Relaxed structures: ZrSiC2

The amount of Nb in ZrSiC2 was varied, by putting it in place of one Zr atom (site 1 of 3) in cells of 48 and 24 atoms. In each cell the atoms and the lattice relaxed.

ZrSiC2 (P3m1), relaxed in PBE (Quantum ESPRESSO):
{"group": "P3m1", "cell": {"a": 3.323, "c": 16.845}, "sites": [["C", "1a", 0, 0, 0.3849], ["C", "1a", 0, 0, 0.8674], ["C", "1b", "1/3", "2/3", 0.2377], ["C", "1b", "1/3", "2/3", 0.5335], ["C", "1c", "2/3", "1/3", 0.0509], ["C", "1c", "2/3", "1/3", 0.6806], ["Si", "1a", 0, 0, 0.4986], ["Si", "1b", "1/3", "2/3", 0.3496], ["Si", "1b", "1/3", "2/3", 0.6477], ["Zr", "1a", 0, 0, 0.9982], ["Zr", "1c", "2/3", "1/3", 0.182], ["Zr", "1c", "2/3", "1/3", 0.8151]]}

Nb substituting for Zr (site 1 of 3) in ZrSiC2 (P3m1), 8.33% Nb, spin-polarized, relaxed in PBE (Quantum ESPRESSO):
{"group": "P3m1", "cell": {"a": 6.632, "c": 16.817}, "sites": [["C", "1a", 0, 0, 0.0507], ["C", "1a", 0, 0, 0.6854], ["C", "1b", "1/3", "2/3", 0.2377], ["C", "1b", "1/3", "2/3", 0.5339], ["C", "1c", "2/3", "1/3", 0.3858], ["C", "1c", "2/3", "1/3", 0.8654], ["C", "3d", 0.0002, 0.5001, 0.05], ["C", "3d", 0.1602, 0.3203, 0.8645], ["C", "3d", 0.1667, 0.3333, 0.3853], ["C", "3d", 0.3318, 0.1659, 0.5346], ["C", "3d", 0.3339, 0.1669, 0.238], ["C", "3d", 0.5002, 0.0004, 0.6804], ["Nb", "1a", 0, 0, 0.8177], ["Si", "1b", "1/3", "2/3", 0.3497], ["Si", "1b", "1/3", "2/3", 0.6478], ["Si", "1c", "2/3", "1/3", 0.4998], ["Si", "3d", 0.1666, 0.3332, 0.4991], ["Si", "3d", 0.3334, 0.1667, 0.3499], ["Si", "3d", 0.3335, 0.1667, 0.6489], ["Zr", "1a", 0, 0, 0.1823], ["Zr", "1c", "2/3", "1/3", 0.9976], ["Zr", "3d", 0.1665, 0.333, 0.9975], ["Zr", "3d", 0.5001, 0.0001, 0.1816], ["Zr", "3d", 0.5002, 0.0004, 0.8138]]}

Nb substituting for Zr (site 1 of 3) in ZrSiC2 (P3m1), 16.7% Nb, spin-polarized, relaxed in PBE (Quantum ESPRESSO):
24
Lattice="1.652 -2.8613 0 1.652 2.8613 0 0 0 33.5945" pbc="T T T"
C 1.652 -0.954 0.89
Zr 1.652 -0.954 3.096
C 1.652 0.954 4.047
Si 1.652 0.954 5.929
C 0 0 6.527
Si 0 0 8.441
C 1.652 0.954 9.035
Si 1.652 0.954 10.953
C 1.652 -0.954 11.502
Nb 1.652 -0.954 13.672
C 0 0 14.414
Zr 0 0 16.683
C 1.652 -0.954 17.59
Zr 1.652 -0.954 19.801
C 1.652 0.954 20.752
Si 1.652 0.954 22.635
C 0 0 23.232
Si 0 0 25.147
C 1.652 0.954 25.738
Si 1.652 0.954 27.661
C 1.652 -0.954 28.219
Zr 1.652 -0.954 30.483
C 0 0 31.379
Zr 0 0 33.58
